Computed properties of Ba3MgZn5Sb6 (P31m)

Ba3MgZn5Sb6 was built from BaZn2Sb2 (P-3m1) by replacing 16.7% of the Zn by Mg in an ordered pattern.

How was it computed?
Structure relaxed by r2SCAN in the program VASP. Also run on that structure: the hybrid HSE06 (VASP). Relaxed separately: PBEsol (VASP).

Computing times, on virtual CPUs of a shared Intel Xeon server
Method | k-points | One run
r2SCAN (VASP) | 5×5×4 | not given
r2SCAN (GPAW) | 5×5×4 | 65 min on 8 CPUs
PBEsol (VASP) | 5×5×4 | not given
HSE06 (VASP) | 6×6×4 | not given
One run is the wall time to compute the 15-atom cell from scratch, at fixed geometry with those k-points, plus any analysis of its bands, orbitals and charges, which differs between methods. HSE06 (VASP) takes its exact exchange from every second k-point along each axis.

Spin-orbit coupling is left out of the properties listed below, though the crystal holds Sb. The density of states is a broadened average over interpolated bands, and can be 20% or more from the value at the Fermi level itself.

Where are the atoms?
data_Ba3MgZn5Sb6
_symmetry_space_group_name_H-M 'P31m'
_symmetry_Int_Tables_number 157
_cell_length_a 7.989
_cell_length_b 7.989
_cell_length_c 8.055
_cell_angle_alpha 90
_cell_angle_beta 90
_cell_angle_gamma 120
loop_
_atom_site_label
_atom_site_fract_x
_atom_site_fract_y
_atom_site_fract_z
Mg1 0 0 0.3831
Zn1 0.3333 0.6667 0.365
Zn2 0 0.3321 0.6289
Sb1 0 0 0.7318
Sb2 0.3333 0.6667 0.7137
Sb3 0 0.3404 0.2813
Ba1 0 0.6635 0.999

What does the calculation predict?
Property | Method and value
Band gap (eV) | r2SCAN gives 0.19, HSE06 gives 0.51, PBEsol gives 0.00
Formation energy (eV/atom) | r2SCAN gives −0.676, PBEsol gives −0.532
Volume per atom (Å³) | r2SCAN gives 29.68, PBEsol gives 28.69
Density of states within 0.4 eV of E_F (states/eV per atom) | PBEsol gives 0.07

The r2SCAN gap is so narrow that the bands may be crossed or inverted.

What is known of its stability?
At 0 K, the machine-learned potential PET-OMat-S finds no imaginary vibration at the zone centre. Its r2SCAN energy of mixing from BaZn2Sb2 and BaMg2Sb2 in the P-3m1 structure is +5 meV/atom.